Relaxed structures: PdN2F14

Biaxial strain was applied to PdN2F14 in the (001) plane. Positive strain is tensile. The atoms and the rest of the lattice relaxed, so that the only stress is the imposed one.

PdN2F14 (I4/m), relaxed in HSE06+D3 (VASP):
{"group": "I4/m", "cell": {"a": 6.907, "c": 9.297}, "sites": [["F", "4e", 0, 0, 0.2051], ["F", "8h", 0.1337, 0.7576, 0], ["F", "16i", 0.0711, 0.6384, 0.3307], ["N", "4d", 0, 0.5, 0.25], ["Pd", "2a", 0, 0, 0]]}

PdN2F14 (I4/m), relaxed in rev-vdW-DF2 (Quantum ESPRESSO):
{"group": "I4/m", "cell": {"a": 6.865, "c": 9.439}, "sites": [["F", "4e", 0, 0, 0.206], ["F", "8h", 0.144, 0.7549, 0], ["F", "16i", 0.0838, 0.6364, 0.3317], ["N", "4d", 0, 0.5, 0.25], ["Pd", "2a", 0, 0, 0]]}

PdN2F14 (I4/m), relaxed in r2SCAN+D3(BJ) (VASP):
{"group": "I4/m", "cell": {"a": 6.772, "c": 9.163}, "sites": [["F", "4e", 0, 0, 0.2095], ["F", "8h", 0.1395, 0.7518, 0], ["F", "16i", 0.083, 0.6377, 0.3329], ["N", "4d", 0, 0.5, 0.25], ["Pd", "2a", 0, 0, 0]]}

PdN2F14 (I4/m), relaxed in LDA (SIESTA):
{"group": "I4/m", "cell": {"a": 6.386, "c": 8.878}, "sites": [["F", "4e", 0, 0, 0.2142], ["F", "8h", 0.1461, 0.7386, 0], ["F", "16i", 0.0922, 0.6445, 0.3355], ["N", "4d", 0, 0.5, 0.25], ["Pd", "2a", 0, 0, 0]]}

PdN2F14 (I4/m), +1.5% biaxial strain in the (001) plane, relaxed in HSE06+D3 (VASP):
{"group": "I4/m", "cell": {"a": 7.013, "c": 9.104}, "sites": [["F", "4e", 0, 0, 0.2095], ["F", "8h", 0.131, 0.7607, 0], ["F", "16i", 0.069, 0.637, 0.3323], ["N", "4d", 0, 0.5, 0.25], ["Pd", "2a", 0, 0, 0]]}

PdN2F14 (I4/m), +1.5% biaxial strain in the (001) plane, relaxed in rev-vdW-DF2 (Quantum ESPRESSO):
{"group": "I4/m", "cell": {"a": 6.972, "c": 9.243}, "sites": [["F", "4e", 0, 0, 0.2104], ["F", "8h", 0.1415, 0.7583, 0], ["F", "16i", 0.0818, 0.6349, 0.3332], ["N", "4d", 0, 0.5, 0.25], ["Pd", "2a", 0, 0, 0]]}

PdN2F14 (I4/m), +1.5% biaxial strain in the (001) plane, relaxed in r2SCAN+D3(BJ) (VASP):
{"group": "I4/m", "cell": {"a": 6.87, "c": 8.974}, "sites": [["F", "4e", 0, 0, 0.214], ["F", "8h", 0.1373, 0.7551, 0], ["F", "16i", 0.0808, 0.6365, 0.3345], ["N", "4d", 0, 0.5, 0.25], ["Pd", "2a", 0, 0, 0]]}

PdN2F14 (I4/m), +1.5% biaxial strain in the (001) plane, relaxed in LDA (SIESTA):
{"group": "I4/m", "cell": {"a": 6.482, "c": 8.667}, "sites": [["F", "4e", 0, 0, 0.2195], ["F", "8h", 0.144, 0.7424, 0], ["F", "16i", 0.0902, 0.6431, 0.3372], ["N", "4d", 0, 0.5, 0.25], ["Pd", "2a", 0, 0, 0]]}

PdN2F14 (I4/m), +3% biaxial strain in the (001) plane, relaxed in HSE06+D3 (VASP):
{"group": "I4/m", "cell": {"a": 7.116, "c": 8.933}, "sites": [["F", "4e", 0, 0, 0.2135], ["F", "8h", 0.128, 0.7635, 0], ["F", "16i", 0.0665, 0.6358, 0.3338], ["N", "4d", 0, 0.5, 0.25], ["Pd", "2a", 0, 0, 0]]}

PdN2F14 (I4/m), +3% biaxial strain in the (001) plane, relaxed in rev-vdW-DF2 (Quantum ESPRESSO):
{"group": "I4/m", "cell": {"a": 7.075, "c": 9.067}, "sites": [["F", "4e", 0, 0, 0.2145], ["F", "8h", 0.1391, 0.7615, 0], ["F", "16i", 0.0794, 0.6337, 0.3347], ["N", "4d", 0, 0.5, 0.25], ["Pd", "2a", 0, 0, 0]]}

PdN2F14 (I4/m), +3% biaxial strain in the (001) plane, relaxed in r2SCAN+D3(BJ) (VASP):
{"group": "I4/m", "cell": {"a": 6.972, "c": 8.795}, "sites": [["F", "4e", 0, 0, 0.2184], ["F", "8h", 0.1348, 0.7582, 0], ["F", "16i", 0.0781, 0.6356, 0.336], ["N", "4d", 0, 0.5, 0.25], ["Pd", "2a", 0, 0, 0]]}

PdN2F14 (I4/m), +3% biaxial strain in the (001) plane, relaxed in LDA (SIESTA):
{"group": "I4/m", "cell": {"a": 6.578, "c": 8.477}, "sites": [["F", "4e", 0, 0, 0.2244], ["F", "8h", 0.1421, 0.746, 0], ["F", "16i", 0.088, 0.6419, 0.3388], ["N", "4d", 0, 0.5, 0.25], ["Pd", "2a", 0, 0, 0]]}

PdN2F14 (I4/m), +4.5% biaxial strain in the (001) plane, relaxed in HSE06+D3 (VASP):
{"group": "I4/m", "cell": {"a": 7.22, "c": 8.788}, "sites": [["F", "4e", 0, 0, 0.2171], ["F", "8h", 0.1249, 0.7661, 0], ["F", "16i", 0.0633, 0.6351, 0.335], ["N", "4d", 0, 0.5, 0.25], ["Pd", "2a", 0, 0, 0]]}

PdN2F14 (I4/m), +4.5% biaxial strain in the (001) plane, relaxed in rev-vdW-DF2 (Quantum ESPRESSO):
{"group": "I4/m", "cell": {"a": 7.178, "c": 8.913}, "sites": [["F", "4e", 0, 0, 0.2183], ["F", "8h", 0.1367, 0.7645, 0], ["F", "16i", 0.077, 0.6327, 0.336], ["N", "4d", 0, 0.5, 0.25], ["Pd", "2a", 0, 0, 0]]}

PdN2F14 (I4/m), +4.5% biaxial strain in the (001) plane, relaxed in r2SCAN+D3(BJ) (VASP):
{"group": "I4/m", "cell": {"a": 7.074, "c": 8.647}, "sites": [["F", "4e", 0, 0, 0.2222], ["F", "8h", 0.1322, 0.7611, 0], ["F", "16i", 0.0753, 0.6347, 0.3373], ["N", "4d", 0, 0.5, 0.25], ["Pd", "2a", 0, 0, 0]]}

PdN2F14 (I4/m), +4.5% biaxial strain in the (001) plane, relaxed in LDA (SIESTA):
{"group": "I4/m", "cell": {"a": 6.674, "c": 8.314}, "sites": [["F", "4e", 0, 0, 0.2289], ["F", "8h", 0.1405, 0.7497, 0], ["F", "16i", 0.0863, 0.6404, 0.3402], ["N", "4d", 0, 0.5, 0.25], ["Pd", "2a", 0, 0, 0]]}

PdN2F14 (I4/m), +4.5% biaxial strain in the (001) plane, other dimensions held, relaxed in HSE06+D3 (VASP):
{"group": "I4/m", "cell": {"a": 7.22, "c": 9.291}, "sites": [["F", "4e", 0, 0, 0.2056], ["F", "8h", 0.1243, 0.7654, 0], ["F", "16i", 0.0664, 0.6333, 0.3308], ["N", "4d", 0, 0.5, 0.25], ["Pd", "2a", 0, 0, 0]]}

PdN2F14 (I4/m), +4.5% biaxial strain in the (001) plane, other dimensions held, relaxed in rev-vdW-DF2 (Quantum ESPRESSO):
{"group": "I4/m", "cell": {"a": 7.178, "c": 9.429}, "sites": [["F", "4e", 0, 0, 0.2066], ["F", "8h", 0.1398, 0.766, 0], ["F", "16i", 0.0819, 0.6293, 0.3318], ["N", "4d", 0, 0.5, 0.25], ["Pd", "2a", 0, 0, 0]]}

PdN2F14 (I4/m), +4.5% biaxial strain in the (001) plane, other dimensions held, relaxed in r2SCAN+D3(BJ) (VASP):
{"group": "I4/m", "cell": {"a": 7.074, "c": 9.168}, "sites": [["F", "4e", 0, 0, 0.2098], ["F", "8h", 0.134, 0.7618, 0], ["F", "16i", 0.0794, 0.6319, 0.333], ["N", "4d", 0, 0.5, 0.25], ["Pd", "2a", 0, 0, 0]]}

PdN2F14 (I4/m), +4.5% biaxial strain in the (001) plane, other dimensions held, relaxed in LDA (SIESTA):
{"group": "I4/m", "cell": {"a": 6.674, "c": 8.878}, "sites": [["F", "4e", 0, 0, 0.2148], ["F", "8h", 0.144, 0.7511, 0], ["F", "16i", 0.0907, 0.6368, 0.3358], ["N", "4d", 0, 0.5, 0.25], ["Pd", "2a", 0, 0, 0]]}
